Relaxed structures: AlN

The crystal structure of AlN was changed from zinc blende to WC type, P63/mmc, rocksalt or NiAs type. The composition was held, and the atoms and the lattice relaxed within each structure's symmetry.

AlN (P-6m2), unstable to distortion according to a learned potential, relaxed in r2SCAN (GPAW):
{"group": "P-6m2", "cell": {"a": 2.82, "c": 2.564}, "sites": [["Al", "1a", 0, 0, 0], ["N", "1d", "1/3", "2/3", 0.5]]}
